Computed properties of Mn3CoSn8 (P422)

This crystal was derived from FeSn2 (I4/mcm) by replacing 25% of the Fe by Co in an ordered pattern, then replacing Fe by Mn.

Method
The geometry is from r2SCAN (our DFT code, 500 eV cutoff) under symmetry constraints. Single-point runs followed with LDA+SOC (VASP). Values from the hybrid HSE06 (our DFT code) follow a separate relaxation.

Computing times, on virtual CPUs of a shared AMD EPYC server
Method | k-points | One run
r2SCAN (our DFT code) | 6×5×5 | 96 s on 2 CPUs
LDA+SOC (VASP) | 6×5×5 | not given
r2SCAN (our DFT code, second run) | 6×5×5 | 2.3 min on 1 CPU
HSEsol (our DFT code) | 6×5×5 | 1.7 min on 16 CPUs
HSE06 (our DFT code) | 6×5×5 | 94 s on 16 CPUs
PBEsol+DMFT (w2dynamics) | 6×6×6 | not given
One run is the wall time to compute the 12-atom cell from scratch, at fixed geometry with those k-points, plus any analysis of its bands, orbitals and charges, which differs between methods. DMFT's k-points and times are for primitive cells, which can have fewer atoms, and one run covers its bands and all the iterations of its loop.

r2SCAN tends to overstate a metal's moments. The formation energy's elemental references include antiferromagnetic fcc Mn. HSE06 tends to make a metal's bands too wide and its moments too large, so a GGA is often nearer to measurement. The density of states is a broadened average over interpolated bands, and can be 20% or more from the value at the Fermi level itself. Bulk Mn3CoSn8 was computed with one antiparallel order, which can lower its symmetry. At its relaxed geometry under PBEsol, the parallel order ends within 15 meV per magnetic atom, so the true order is left open. That test may not hold for r2SCAN, which finds much larger moments.

Properties
Property | r2SCAN | HSE06 | LDA+SOC
Formation energy (eV/atom) | 0.039 | 0.040 | n/a
Spin moment per atom (μB) | 0.15 | 0.14 | 0.16
Volume per atom (Å³) | 20.65 | 21.83 | n/a
Density of states within 0.4 eV of E_F (states/eV per atom) | 0.52 | 0.38 | 0.82

It has no band gap in r2SCAN, and the states at the Fermi level are mainly Sn p and Mn d. It has none in HSEsol or HSE06 either. Dynamical mean-field theory (PBEsol+DMFT in w2dynamics; U = 7.3 eV and J = 0.88 eV on Co d; U = 6 eV and J = 0.76 eV on Mn d) describes the paramagnet at 600 K. Such results depend on U and J. The paramagnet is a bad metal, in which d electrons of Mn scatter too strongly to form quasiparticles, so it has no mass enhancement. It has unscreened d moments of up to 3.4 μB.

Stability
At 0 K, r2SCAN finds no imaginary vibration at the zone centre. In r2SCAN it is unstable against its elements.

Structure
data_Mn3CoSn8
_symmetry_space_group_name_H-M 'P422'
_symmetry_Int_Tables_number 89
_cell_length_a 6.64
_cell_length_b 6.64
_cell_length_c 5.62
_cell_angle_alpha 90
_cell_angle_beta 90
_cell_angle_gamma 90
loop_
_atom_site_label
_atom_site_fract_x
_atom_site_fract_y
_atom_site_fract_z
Co1 0 0 0.5
Mn1 0.5 0.5 0
Mn2 0 0 0
Mn3 0.5 0.5 0.5
Sn1 0.326 0.1591 0.2582